Crystal record: CaMgZn2Sn2Se8 (C2)

CaMgZn2Sn2Se8 was built from MgZnSnSe4 (I-4; itself made from ZnIn2Se4 by substitution) by rearranging the Mg and Zn atoms into a pattern of space group Aem2, then replacing 50% of the Mg by Ca in an ordered pattern.

The geometry is from PBEsol (VASP, 450 eV cutoff) under symmetry constraints. Single-point runs followed with rSCAN (VASP). Values from the machine-learned potential PET-MAD-S 1.6 follow a separate relaxation.

Computing times, on virtual CPUs of a shared server
Method | k-points | One run
PBEsol (VASP) | 4×4×4 | 4.3 min on 2 CPUs
rSCAN (VASP) | 4×4×4 | 9.2 min on 4 CPUs
PET-MAD-S 1.6 | n/a | under 1 s on 1 CPU
One run is the wall time to compute the 14-atom cell from scratch, at fixed geometry with those k-points, plus any analysis of its bands, orbitals and charges, which differs between methods.

data_CaMgZn2Sn2Se8
_symmetry_space_group_name_H-M 'C2'
_symmetry_Int_Tables_number 5
_cell_length_a 8.265
_cell_length_b 10.798
_cell_length_c 8.728
_cell_angle_alpha 90
_cell_angle_beta 90.24
_cell_angle_gamma 90
loop_
_atom_site_label
_atom_site_fract_x
_atom_site_fract_y
_atom_site_fract_z
Ca1 0 0.4762 0
Zn1 0 0.0041 0.5
Mg1 0 0.01 0
Zn2 0 0.4906 0.5
Se1 0.2517 0.6533 0.0043
Se2 0.2574 0.1213 0.4828
Se3 0.4898 0.3827 0.2601
Se4 0.02 0.3532 0.282
Sn1 0.2545 0.249 0.7287

Band gap (eV): PBEsol gives 1.30, rSCAN gives 1.75
Formation energy (eV/atom): PBEsol gives −0.702, PET-MAD-S 1.6 gives −0.891
Volume per atom (Å³): PBEsol gives 27.82, PET-MAD-S 1.6 gives 28.72
Bulk modulus (GPa): PET-MAD-S 1.6 gives 28
Harmonic-mean electron mass (m_e): PBEsol gives 0.194

In PBEsol the gap is direct in this ordered cell; the valence edge is mainly Se p; the conduction edge is mainly Se p, Se s and Sn s.

At 0 K, PET-MAD-S 1.6 finds no imaginary vibration in a supercell of 56 atoms.